Computed properties of Mg2ZnCdTi2O8 (Imm2)

This crystal was modelled from MgZnPtO4 (Imma) by replacing 50% of the Zn by Cd in an ordered pattern, then replacing Pt by Ti.

Method
HSE06: hybrid DFT (our DFT code), gave the structure
r2SCAN: meta-GGA DFT (our DFT code), relaxed for itself
SevenNet-l3i5: machine-learned potential, relaxed for itself

Computing times, on virtual CPUs of a shared AMD EPYC server
Method | k-points | One run
HSE06 (our DFT code) | 3×3×3 | 79 s on 1 CPU
r2SCAN (our DFT code) | 6×6×6 | 1.7 min on 1 CPU
r2SCAN+D3(BJ)-ATM (our DFT code) | 6×6×6 | 61 s on 1 CPU
TASK (VASP) | 6×6×6 | not given
PBE0 (our DFT code) | 3×3×3 | 77 s on 1 CPU
HSE06+BSE (VASP) | 5×5×5 | not given
SevenNet-l3i5 | n/a | under 1 s on 1 CPU
One run is the wall time to compute the 14-atom cell from scratch, at fixed geometry with those k-points, plus any analysis of its bands, orbitals and charges, which differs between methods. Semilocal runs correct the energies, forces and stresses of HSE06 (our DFT code) and PBE0 (our DFT code) for a coarse k-mesh, and a single run's time leaves them out. The time of a method with +BSE in its name includes its semilocal bands and screening, but not the run whose gap it borrows.

The HSE06 k-mesh is coarse, which can put its gap about 0.05 eV off.

Structure
The crystal is orthorhombic (Imm2). Its primitive cell in fractional coordinates:
a, b, c = 6.07, 6.07, 6.07 Å; α, β, γ = 120.26°, 120.47°, 89.37°
O 0.7406 0.226 0.5146
O 0.2536 0.782 0.4717
O 0.2114 0.226 0.9854
O 0.8103 0.782 0.0283
O 0.7519 0.2232 0.9713
O 0.2432 0.7821 0.0389
O 0.7519 0.7806 0.5287
O 0.2432 0.2043 0.4611
Mg 0.0004 0.4983 0.9979
Mg 0.0004 0.0025 0.5021
Cd 0.3849 0.6349 0.75
Zn 0.6107 0.3607 0.25
Ti 0.4981 0.9988 0.4993
Ti 0.9994 0.9988 0.0007

Properties
Property | HSE06 | r2SCAN | SevenNet-l3i5
Band gap (eV) | 3.96 | 2.70 | n/a
Formation energy (eV/atom) | −2.570 | −2.702 | −2.442
Volume per atom (Å³) | 11.23 | 11.24 | 11.65
Harmonic-mean electron mass (m_e) | n/a | 0.941 | n/a
Harmonic-mean hole mass (m_e) | n/a | 0.96 | n/a
Highest TO phonon at Γ (cm⁻¹) | 742 | 734 | 694

In HSE06 the gap is direct. Local-orbital PBEsol in the program CP2K disagrees on the harmonic-mean electron mass, giving 0.688 m_e. Excitons were added by the Bethe-Salpeter equation (HSE06+BSE, in VASP), on r2SCAN bands moved rigidly to the gap of HSE06. In tests, such excitons' binding energies lay 10 to 90% above those of published calculations. The ions are held still. In a polar crystal their screening weakens the real binding, at times severalfold if it is well under 1 eV. The equation's k-mesh and limited bands can put its refractive index 5% off, or 10% near the absorption edge. HSE06's gap is often 1 to 3 eV too narrow in a wide-gap crystal, and about 1 eV in a thin film, which puts the excitons too low by as much, and an index up to 15% too high. In HSE06+BSE, the lowest direct exciton's binding energy is 0.62 eV, the lowest bright exciton's energy is 3.45 eV and the mean refractive index at 589 nm is 2.18. The binding energy counts from the smallest direct gap, and that exciton is dark or weak.

Stability
At 0 K, HSE06 finds no imaginary vibration at the zone centre, though SevenNet-l3i5 finds it unstable, with imaginary vibration at the zone centre (down to 98i cm⁻¹).